Computed properties of SrAuZn3 (I4mm)

The starting structure is a calculated one from the Alexandria database (agm003719809).

How was it computed?
The geometry is from r2SCAN (our DFT code, 500 eV cutoff) under symmetry constraints. Values from PBEsol (our DFT code) and the machine-learned potential PET-OMat-S follow a separate relaxation.

Computing times, on virtual CPUs of a shared AMD EPYC server
Method | k-points | One run
r2SCAN (our DFT code) | 9×9×9 | 54 s on 1 CPU
r2SCAN (GPAW) | 9×9×9 | not given
PBEsol (our DFT code) | 9×9×9 | 35 s on 1 CPU
r2SCAN+SOC (our DFT code) | 9×9×9 | 2.2 min on 1 CPU
HSE06 (our DFT code) | 9×9×9 | 57 s on 8 CPUs
HISS (our DFT code) | 9×9×9 | 57 s on 8 CPUs
PET-OMat-S | n/a | under 1 s on 1 CPU
One run is the wall time to compute the 5-atom cell from scratch, at fixed geometry with those k-points, plus any analysis of its bands, orbitals and charges, which differs between methods.

The density of states is a broadened average over interpolated bands, and can be 20% or more from the value at the Fermi level itself.

Where are the atoms?
data_SrAuZn3
_symmetry_space_group_name_H-M 'I4mm'
_symmetry_Int_Tables_number 107
_cell_length_a 4.315
_cell_length_b 4.315
_cell_length_c 11.073
_cell_angle_alpha 90
_cell_angle_beta 90
_cell_angle_gamma 90
loop_
_atom_site_label
_atom_site_fract_x
_atom_site_fract_y
_atom_site_fract_z
Zn1 0 0 0.3772
Zn2 0 0.5 0.2521
Sr1 0 0 0
Au1 0 0 0.6136

What does the calculation predict?
Property | r2SCAN | PBEsol | PET-OMat-S
Formation energy (eV/atom) | −0.407 | −0.359 | −0.404
Volume per atom (Å³) | 20.62 | 20.11 | 21.46
Bulk modulus (GPa) | n/a | 66 | 55
Density of states at E_F (states/eV per atom) | 0.49 | 0.50 | n/a
Shear modulus (GPa) | n/a | 20 | 17
Debye temperature from elasticity (K) | n/a | 195 | 180
Highest phonon at Γ (cm⁻¹) | n/a | 175 | 166

It has no band gap in r2SCAN. It has none in HSE06 or HISS either.

What is known of its stability?
At 0 K, PBEsol finds no imaginary vibration at the zone centre.